Computed properties of Li2AgF3 (Immm)

Li2AgF3 was modelled from Na2AgF3 (Immm) by replacing Na by Li.

How was it computed?
Structure relaxed by r2SCAN in our DFT code. Also run on that structure: the hybrid HSE06 (VASP). Relaxed separately: PBEsol (our DFT code).

Computing times, on virtual CPUs of a shared AMD EPYC server
Method | k-points | One run
r2SCAN (our DFT code) | 8×8×8 | 29 s on 1 CPU
PBEsol (our DFT code) | 8×8×8 | 17 s on 1 CPU
r2SCAN+SOC (our DFT code) | 8×8×8 | 41 s on 1 CPU
HSE06 (VASP) | 5×5×5 | not given
DD-r2SCANH (VASP) | 5×5×5 | not given
RPA@r2SCAN (VASP) | n/a | not given
One run is the wall time to compute the 6-atom cell from scratch, at fixed geometry with those k-points, plus any analysis of its bands, orbitals and charges, which differs between methods. One run of DD-r2SCANH (VASP) leaves out the run for its permittivity. The RPA's time for a cell covers about twenty starts of its program, on the primitive cell and several k-meshes, which count as one run.

A machine-learned potential finds that this structure, once disturbed, distorts and gains at least 40 meV per atom.

Where are the atoms?
{"space_group": "Immm (No. 71)", "abc_angstrom": [2.901, 4.713, 9.484], "angles": [90, 90, 90], "sites": [["F", "2d", 0, 0.5, 0], ["F", "4j", 0.5, 0, 0.2069], ["Li", "4i", 0, 0, 0.3325], ["Ag", "2a", 0, 0, 0]]}

Li has 6 F at 1.88 to 2.39 Å; Ag has 6 F at 2.36 to 2.44 Å.

What does the calculation predict?
Property | r2SCAN | HSE06 | PBEsol
Band gap (eV) | 2.16 | 3.54 | 1.48
Formation energy (eV/atom) | −2.402 | n/a | −2.174
Volume per atom (Å³) | 10.81 | n/a | 10.76
Harmonic-mean electron mass (m_e) | 0.698 | n/a | 0.683
Harmonic-mean hole mass (m_e) | 1.54 | n/a | 1.45
Long-wavelength refractive index | 1.62 | n/a | 1.71

In r2SCAN the gap is indirect; the valence edge is mainly Ag d and F p. The hybrid DD-r2SCANH in the program VASP disagrees on the band gap, giving 6.00 eV.

What is known of its stability?
At 0 K, r2SCAN finds it unstable, with imaginary vibration at the zone centre (down to 197i cm⁻¹). The RPA's numerical error is about 5 meV per atom in a crystal with a clear gap and 15 in one without, or at times three times that, so it doesn't resolve smaller differences. In RPA@r2SCAN (VASP), at the r2SCAN geometry, this crystal's formation energy from the elements is −2.351 eV/atom.